Trigonal Na2MnO2 from first principles

Na2MnO2 was modelled from Na2CuO2 (P-3m1; itself made from Li2MnO2 by substitution) by replacing Cu by Mn.

The geometry is from PBEsol (Quantum ESPRESSO, 45 Ry cutoff) under symmetry constraints.

Computing times, on virtual CPUs of a shared server
Method | k-points | One run
PBEsol (Quantum ESPRESSO) | 13×13×7 | 88 s on 8 CPUs
One run is the wall time to compute the 5-atom cell from scratch, at fixed geometry with those k-points, plus any analysis of its bands, orbitals and charges, which differs between methods.

The cell's proportions changed by 71% as it relaxed. A machine-learned potential finds that this structure, once disturbed, distorts and gains at least 27 meV per atom. The formation energy's elemental references include antiferromagnetic fcc Mn. Bulk Na2MnO2 was computed with parallel spins. At its relaxed geometry under PBEsol, one antiparallel start ends within 15 meV per magnetic atom, so the true order is left open.

Method | Formation energy (eV/atom) | Spin moment per atom (μB) | Volume per atom (Å³)
PBEsol | −1.281 | 0.83 | 14.22

It has no band gap in PBEsol. The machine-learned potential SevenNet-0 has no result, as it relaxes the crystal to another structure.

The crystal is trigonal (P-3m1). Its primitive cell in extended XYZ format, in Å:
5
Lattice="3.1125 0 0 -1.5563 2.6955 0 0 0 8.4768" pbc="T T T"
O 0 1.797 1.046
O 1.556 0.899 7.431
Na 1.556 0.899 2.549
Na 0 1.797 5.928
Mn 0 0 0

Na has 3 O at 2.34 Å; Mn has 6 O at 2.08 Å.